Relaxed structures: Ag2CdTl

In Ag2CdTl, every Tl atom was replaced by Mg, In or Pb. Each began in the structure of Ag2CdTl, and the atoms and the lattice relaxed within its symmetry.

Ag2CdMg (P4/mmm), relaxed in PBE (VASP):
{"group": "P4/mmm", "cell": {"a": 4.597, "c": 3.592}, "sites": [["Ag", "2e", 0, 0.5, 0.5], ["Cd", "1a", 0, 0, 0], ["Mg", "1c", 0.5, 0.5, 0]]}

Ag2CdMg (Pmm2), held on the lattice of Ag2CdTl, relaxed in PBE (VASP):
{"group": "Pmm2", "cell": {"a": 3.281, "b": 4.861, "c": 5.373}, "sites": [["Ag", "1c", 0.5, 0, 0.8178], ["Ag", "1d", 0.5, 0.5, 0.1713], ["Cd", "1a", 0, 0, 0.3116], ["Mg", "1b", 0, 0.5, 0.6993]]}
